CrGaNbVO8 (Cm)

CrGaNbVO8 was derived from GaVO4 (Cmcm) by replacing 50% of the Ga by Al in an ordered pattern, then replacing Al by Cr, then replacing 50% of the V by Nb in an ordered pattern.

How was it computed?
We optimised the atoms and lattice with plane-wave HSE06 in our DFT code, keeping the symmetry. We then ran PBEsol+SOC (VASP) on the result. For comparison we relaxed it with r2SCAN (our DFT code).

Computing times, on virtual CPUs of a shared AMD EPYC server
Method | k-points | One run
HSE06 (our DFT code) | 4×4×3 | 94 s on 2 CPUs
r2SCAN (our DFT code) | 6×6×4 | 2.3 min on 1 CPU
PBEsol+SOC (VASP) | 6×6×4 | not given
TPSS (VASP) | 6×6×4 | not given
HLE17 (VASP) | 6×6×4 | not given
B3PW91 (VASP) | 3×3×3 | not given
PBEsol+DMFT (w2dynamics) | 8×8×6 | not given
One run is the wall time to compute the 12-atom cell from scratch, at fixed geometry with those k-points, plus any analysis of its bands, orbitals and charges, which differs between methods. Semilocal runs correct the energies, forces and stresses of HSE06 (our DFT code) for a coarse k-mesh, and a single run's time leaves them out. DMFT's k-points and times are for primitive cells, which can have fewer atoms, and one run covers its bands and all the iterations of its loop.

The HSE06 k-mesh is coarse, which can put its gap about 0.05 eV off. Bulk CrGaNbVO8 was computed with parallel spins. At its relaxed geometry under PBEsol, the lower of two antiparallel starts ends within 15 meV per magnetic atom, so the true order is left open.

Where are the atoms?
The crystal is monoclinic, Cm (No. 8), with a = 8.429 Å, b = 5.661 Å, c = 6.073 Å, β = 90.2°. Its sites are O 2a (0.774, 0, 0.517), 2a (0.236, 0, 0.465), 2a (0.233, 0, 0.037), 2a (0.772, 0, 0.983), 4b (0.018, 0.223, 0.749), 4b (0.476, 0.260, 0.250); Nb 2a (0.646, 0, 0.748); V 2a (0.354, 0, 0.251); Cr 2a (0.000, 0, 0.496); Ga 2a (0.998, 0, 0.004).

What does the calculation predict?
Property | Method and value
Band gap (eV) | HSE06 gives 4.08, r2SCAN gives 2.19, PBEsol+SOC gives 1.33
Formation energy (eV/atom) | HSE06 gives −2.335, r2SCAN gives −2.452
Spin moment per atom (μB) | HSE06 gives 0.25, r2SCAN gives 0.25, PBEsol+SOC gives 0.25
Volume per atom (Å³) | HSE06 gives 12.07, r2SCAN gives 11.99

Dynamical mean-field theory (PBEsol+DMFT in w2dynamics; U = 5.7 eV and J = 0.7 eV on Cr d; a static U of 8 eV on O p) describes the paramagnet at 600 K. Such results depend on U and J, and a gap is typically 0.6 eV off. The paramagnet is an insulator, whose states are 75% Cr d just below the gap and 13% just above. It has a gap of about 2.3 eV and unscreened d moments of up to 2.9 μB.

What is known of its stability?
At 0 K, HSE06 finds no imaginary vibration at the zone centre. Its HSE06 energy of mixing from CrGaV2O8 and CrGaNb2O8 in the C2/m structure is +10 meV/atom.